Cubic KRbInNaCl6 from first principles

KRbInNaCl6 was derived from Cs2DyCuCl6 (Fm-3m) by replacing Cs by Rb, then replacing Dy by In, then making a 1 + 1 superlattice of Rb and K (111) planes, then replacing Cu by Na.

Structure relaxed by r2SCAN in the program VASP. Also run on that structure: the hybrid r2SCANh (VASP). Relaxed separately: PBEsol (VASP) and the machine-learned potential PET-OMat-S.

Computing times, on virtual CPUs of a shared Intel Xeon server
Method | k-points | One run
r2SCAN (VASP) | 5×5×5 | not given
r2SCAN (GPAW) | 5×5×5 | 9.9 min on 4 CPUs
PBEsol (VASP) | 5×5×5 | not given
r2SCANh (VASP) | 3×3×3 | not given
PET-OMat-S | n/a | under 1 s on 1 CPU
One run is the wall time to compute the 10-atom cell from scratch, at fixed geometry with those k-points, plus any analysis of its bands, orbitals and charges, which differs between methods.

A machine-learned potential finds that this structure, once disturbed, distorts and gains at least 16 meV per atom.

data_KRbInNaCl6
_symmetry_space_group_name_H-M 'F-43m'
_symmetry_Int_Tables_number 216
_cell_length_a 10.393
_cell_length_b 10.393
_cell_length_c 10.393
_cell_angle_alpha 90
_cell_angle_beta 90
_cell_angle_gamma 90
loop_
_atom_site_label
_atom_site_fract_x
_atom_site_fract_y
_atom_site_fract_z
Cl1 0 0 0.2417
Na1 0 0 0.5
K1 0.25 0.25 0.75
Rb1 0.25 0.25 0.25
In1 0 0 0

Na has 6 Cl at 2.68 Å; In has 6 Cl at 2.51 Å.

At 0 K, PET-OMat-S finds it unstable, with imaginary vibration at the zone centre (down to 57i cm⁻¹).

Method | Band gap (eV) | Formation energy (eV/atom) | Volume per atom (Å³) | Harmonic-mean electron mass (m_e)
r2SCAN | 3.85 | −1.895 | 28.07 | 0.463
r2SCANh | 4.61 | n/a | n/a | n/a
PBEsol | 3.14 | −1.651 | 27.87 | 0.415
PET-OMat-S | n/a | −1.779 | 29.64 | n/a

In r2SCAN the gap is direct; the valence edge is mainly Cl p.